Relaxed structures: FeSi2

The amount of Sc in FeSi2 was varied, by putting it in place of one Fe atom in cells of 24 and 12 atoms. In each cell the atoms and the lattice relaxed.

Sc substituting for Fe in FeSi2 (P4/mmm), 12.5% Sc, spin-polarized, relaxed in PBEsol:
{"group": "I4/mmm", "cell": {"a": 7.673, "c": 10.436}, "sites": [["Fe", "2b", 0, 0, 0.5], ["Fe", "4c", 0, 0.5, 0], ["Fe", "8h", 0.2494, 0.2494, 0], ["Sc", "2a", 0, 0, 0], ["Si", "16n", 0, 0.2491, 0.3686], ["Si", "16n", 0, 0.2676, 0.1454]]}

Sc substituting for Fe in FeSi2 (P4/mmm), 25% Sc, spin-polarized, relaxed in PBEsol:
{"group": "I4/mmm", "cell": {"a": 5.671, "c": 10.38}, "sites": [["Fe", "2b", 0, 0, 0.5], ["Fe", "4c", 0, 0.5, 0], ["Sc", "2a", 0, 0, 0], ["Si", "16m", 0.2323, 0.2323, 0.3627]]}

Sc substituting for Fe in FeSi2 (P4/mmm), 25% Sc, spin-polarized, relaxed in HSE06 (doubtful):
{"group": "I4/mmm", "cell": {"a": 5.789, "c": 10.362}, "sites": [["Fe", "2b", 0, 0, 0.5], ["Fe", "4c", 0, 0.5, 0], ["Sc", "2a", 0, 0, 0], ["Si", "16m", 0.2302, 0.2302, 0.3635]]}
